Tetragonal Sc2MnNiAu8 from first principles

This crystal was modelled from ScMnAu4 (P4/mmm) by replacing 50% of the Mn by Fe in an ordered pattern, then replacing Fe by Ni.

Our DFT code relaxed the cell in r2SCAN, with our DFT code's soft PAW datasets, plane waves to 500 eV, Gaussian smearing of 0.1 eV. A copy was also relaxed with the hybrid HSE06 (our DFT code) and PBEsol (our DFT code).

Computing times, on virtual CPUs of a shared AMD EPYC server
Method | k-points | One run
r2SCAN (our DFT code) | 7×7×7 | 1.8 min on 2 CPUs
PBEsol (our DFT code) | 7×7×7 | 1.9 min on 1 CPU
v2-sregTM (VASP) | 7×7×7 | not given
r2SCAN+rVV10 (our DFT code) | 7×7×7 | 69 s on 2 CPUs
HSE06 (our DFT code) | 7×7×7 | 82 s on 16 CPUs
PBEsol+DMFT (w2dynamics) | 8×8×8 | not given
One run is the wall time to compute the 12-atom cell from scratch, at fixed geometry with those k-points, plus any analysis of its bands, orbitals and charges, which differs between methods. DMFT's k-points and times are for primitive cells, which can have fewer atoms, and one run covers its bands and all the iterations of its loop.

r2SCAN tends to overstate a metal's moments. The formation energy's elemental references include antiferromagnetic fcc Mn. HSE06 tends to make a metal's bands too wide and its moments too large, so a GGA is often nearer to measurement. Bulk Sc2MnNiAu8 was computed with parallel spins. At its relaxed geometry under PBEsol, the lower of two antiparallel starts ends within 15 meV per magnetic atom, so the true order is left open. That test may not hold for r2SCAN, which finds much larger moments.

The crystal is tetragonal (I4/mmm). Its primitive cell in POSCAR format:
Sc2MnNiAu8
1.0
-3.4709 3.4709 0
-3.4709 -3.4709 0
3.4709 0 8.6227
Sc Ni Mn Au
2 1 1 8
Direct
0 0 0
0.5 0.5 0
0.25 0.75 0.5
0.75 0.25 0.5
0.171 0.171 0.342
0.671 0.671 0.342
0.329 0.329 0.658
0.829 0.829 0.658
0.0872 0.5872 0.1744
0.5837 0.0837 0.1674
0.4128 0.9128 0.8256
0.9163 0.4163 0.8326

Formation energy (eV/atom): r2SCAN gives −0.457, HSE06 gives −0.490, PBEsol gives −0.381
Spin moment per atom (μB): r2SCAN gives 0.40, HSE06 gives 0.41, PBEsol gives 0.30
Volume per atom (Å³): r2SCAN gives 17.31, HSE06 gives 17.56, PBEsol gives 16.72
Bulk modulus (GPa): PBEsol gives 147

It has no band gap in r2SCAN. It has none in HSE06 either. Dynamical mean-field theory (PBEsol+DMFT in w2dynamics; U = 6 eV and J = 0.76 eV on Mn d; U = 8.5 eV and J = 0.93 eV on Ni d) describes the paramagnet at 600 K. Such results depend on U and J. The paramagnet is a bad metal, in which d electrons of Mn scatter too strongly to form quasiparticles, so it has no mass enhancement. It has unscreened d moments of up to 3.8 μB.

At 0 K, r2SCAN finds no imaginary vibration at the zone centre.